Crystal record: AlScHf2O7 (C2)

AlScHf2O7 was built from YScHf2O7 (C2; itself made from Y2Si2O7 by substitution) by replacing Y by Al.

PBEsol: plane-wave DFT (Quantum ESPRESSO), gave the structure
MACE-MPA-0+D3(BJ): machine-learned potential, relaxed for itself
r2SCAN: meta-GGA DFT (VASP), at the PBEsol geometry
RPBE: plane-wave DFT (VASP), at the PBEsol geometry

Computing times, on virtual CPUs of a shared server
Method | k-points | One run
PBEsol (Quantum ESPRESSO) | 5×5×5 | 2.9 min on 4 CPUs
RPBE (VASP) | 5×5×5 | not given
r2SCAN (VASP) | 5×5×5 | not given
MACE-MPA-0+D3(BJ) | n/a | under 1 s on 1 CPU
One run is the wall time to compute the 11-atom cell from scratch, at fixed geometry with those k-points, plus any analysis of its bands, orbitals and charges, which differs between methods.

An atom moved by 0.9 Å as the cell relaxed, so its bonds may not be those that it was built with. The cell's proportions changed by 29% as it relaxed.

Property | Method and value
Band gap (eV) | PBEsol gives 4.01, r2SCAN gives 4.56, RPBE gives 4.17
Formation energy (eV/atom) | PBEsol gives −3.391, MACE-MPA-0+D3(BJ) gives −3.528
Volume per atom (Å³) | PBEsol gives 12.30, MACE-MPA-0+D3(BJ) gives 12.46
Bulk modulus (GPa) | MACE-MPA-0+D3(BJ) gives 149
Harmonic-mean electron mass (m_e) | RPBE gives 2.101

In PBEsol the gap is nearly direct; the valence edge is mainly O p.

At 0 K, MACE-MPA-0+D3(BJ) finds no imaginary vibration at the zone centre.

Monoclinic, C2 (No. 5), with a = 7.051 Å, b = 7.447 Å, c = 5.281 Å, β = 102.6°
O 4c (0.158, 0.215, 0.344), 4c (0.217, 0.826, 0.097), 2b (0, 0.907, 1/2), 4c (0.015, 0.537, 0.251)
Sc 2a (0, 0.309, 0)
Al 2a (0, 0.704, 0)
Hf 4c (0.244, 0.461, 0.560)

Hf has 6 O at 1.94 to 2.33 Å; Sc has 6 O at 2.04 to 2.17 Å; Al has 4 O at 1.76 to 1.80 Å.